FePd3S2Se2 (Cmm2)

This crystal was modelled from FeNi3S2Se2 (Cmm2) by replacing Ni by Pd.

How was it computed?
PBEsol: plane-wave DFT (Quantum ESPRESSO), gave the structure
HSE12: hybrid DFT (VASP), at the PBEsol geometry
MACE-MPA-0: machine-learned potential, relaxed for itself
r2SCAN: meta-GGA DFT (GPAW), at the PBEsol geometry

Computing times, on virtual CPUs of a shared Intel Xeon server
Method | k-points | One run
PBEsol (Quantum ESPRESSO) | 7×7×7 | 3.1 min on 16 CPUs
r2SCAN (GPAW) | 7×7×7 | not given
HSE12 (VASP) | 4×4×4 | not given
MACE-MPA-0 | n/a | under 1 s on 1 CPU
PBEsol+DMFT (w2dynamics) | 6×6×6 | not given
One run is the wall time to compute the 8-atom cell from scratch, at fixed geometry with those k-points, plus any analysis of its bands, orbitals and charges, which differs between methods. DMFT's k-points and times are for primitive cells, which can have fewer atoms, and one run covers its bands and all the iterations of its loop.

The formation energy's elemental references include the S8 molecule. HSE12 is a refit of the screened hybrid HSE06, with more exact exchange. The density of states is a broadened average over interpolated bands, and can be 20% or more from the value at the Fermi level itself. The spins were started parallel, and another order may lie lower.

What does the calculation predict?
Property | Method and value
Formation energy (eV/atom) | PBEsol gives −0.227, MACE-MPA-0 gives −0.235
Spin moment per atom (μB) | PBEsol gives 0.18, HSE12 gives 0.42, r2SCAN gives 0.23
Volume per atom (Å³) | PBEsol gives 21.88, MACE-MPA-0 gives 23.18
Bulk modulus (GPa) | MACE-MPA-0 gives 33
Density of states at E_F (states/eV per atom) | PBEsol gives 0.65, r2SCAN gives 0.76

It has no band gap in PBEsol. The hybrid HSE06 in the program VASP has no result, as it failed a test of convergence. Dynamical mean-field theory (PBEsol+DMFT in w2dynamics; U = 6.6 eV and J = 0.82 eV on Fe d; U = 5.1 eV and J = 0.7 eV on Pd d; a static U of 3 eV on S p and 3 eV on Se p) describes the paramagnet at 600 K. Such results depend on U and J, and some true Mott insulators stay metals. The paramagnet is a metal whose quasiparticles are damped, so its mass enhancement is rough. It has a mass enhancement of 2.1 and unscreened d moments of up to 1.3 μB.

What is known of its stability?
At 0 K, MACE-MPA-0 finds no imaginary vibration in a supercell of 64 atoms.

Where are the atoms?
The crystal is orthorhombic (Cmm2). Its primitive cell in POSCAR format:
FePd3S2Se2
1.0
3.8329 -4.0779 0
3.8329 4.0779 0
0 0 5.5996
S Fe Pd Se
2 1 3 2
Direct
0.7836 0.2164 0.2598
0.2164 0.7836 0.2598
0 0 0.4866
0 0 0.9921
0 0.5 0.4827
0.5 0 0.4827
0.2529 0.2529 0.7268
0.7471 0.7471 0.7268